Relaxed structures: MoRu

Biaxial strain was applied to MoRu in the (0001) plane. Positive strain is tensile. The atoms and the rest of the lattice relaxed, so that the only stress is the imposed one.

MoRu (P-6m2), -0.8% biaxial strain in the (0001) plane, relaxed in PBEsol (VASP):
{"group": "P-6m2", "cell": {"a": 2.718, "c": 4.423}, "sites": [["Mo", "1b", 0, 0, 0.5], ["Ru", "1e", "2/3", "1/3", 0]]}

MoRu (P-6m2), +0.8% biaxial strain in the (0001) plane, relaxed in PBEsol (VASP):
{"group": "P-6m2", "cell": {"a": 2.762, "c": 4.38}, "sites": [["Mo", "1b", 0, 0, 0.5], ["Ru", "1e", "2/3", "1/3", 0]]}

MoRu (P-6m2), +1.6% biaxial strain in the (0001) plane, relaxed in PBEsol (VASP):
{"group": "P-6m2", "cell": {"a": 2.783, "c": 4.356}, "sites": [["Mo", "1b", 0, 0, 0.5], ["Ru", "1e", "2/3", "1/3", 0]]}

MoRu (P-6m2), +1.6% biaxial strain in the (0001) plane, other dimensions held, relaxed in PBEsol (VASP):
{"group": "P-6m2", "cell": {"a": 2.783, "c": 4.403}, "sites": [["Mo", "1b", 0, 0, 0.5], ["Ru", "1e", "2/3", "1/3", 0]]}
